RuCu2Al6 (I4/mmm)

The starting structure is that of Al2Cu (I4/mmm), with 1/3 of the Cu replaced by Ru in one ordered arrangement.

We optimised the atoms and lattice with plane-wave PBEsol in VASP, keeping the symmetry. For comparison we relaxed it with the machine-learned potential PET-OMAD-S.

Computing times, on virtual CPUs of a shared server
Method | k-points | One run
PBEsol (VASP) | 7×7×7 | 2.4 min on 1 CPU
r2SCAN (VASP) | 7×7×7 | 6.9 min on 2 CPUs
PET-OMAD-S | n/a | under 1 s on 1 CPU
One run is the wall time to compute the 9-atom cell from scratch, at fixed geometry with those k-points, plus any analysis of its bands, orbitals and charges, which differs between methods.

A machine-learned potential finds that this structure, once disturbed, distorts and gains at least 7 meV per atom. The density of states is a broadened average over interpolated bands, and can be 20% or more from the value at the Fermi level itself.

The crystal is tetragonal (I4/mmm). Its primitive cell in extended XYZ format, in Å:
9
Lattice="-4.0589 0 0 0 -4.0589 0 -2.0294 2.0294 8.7754" pbc="T T T"
Al -2.029 0 7.306
Al -4.059 -2.029 7.306
Al -2.029 0 1.469
Al -4.059 -2.029 1.469
Al -4.059 -2.029 4.388
Al -2.029 0 4.388
Cu -4.059 0 5.804
Cu -2.029 -2.029 2.971
Ru 0 0 0

Method | Formation energy (eV/atom) | Volume per atom (Å³) | Bulk modulus (GPa) | Density of states at E_F (states/eV per atom)
PBEsol | −0.211 | 16.06 | n/a | 0.40
PET-OMAD-S | −0.199 | 15.99 | 108 | n/a

It has no band gap in PBEsol.

At 0 K, PET-OMAD-S finds it unstable, with imaginary vibration in a supercell of 36 atoms (down to 71i cm⁻¹).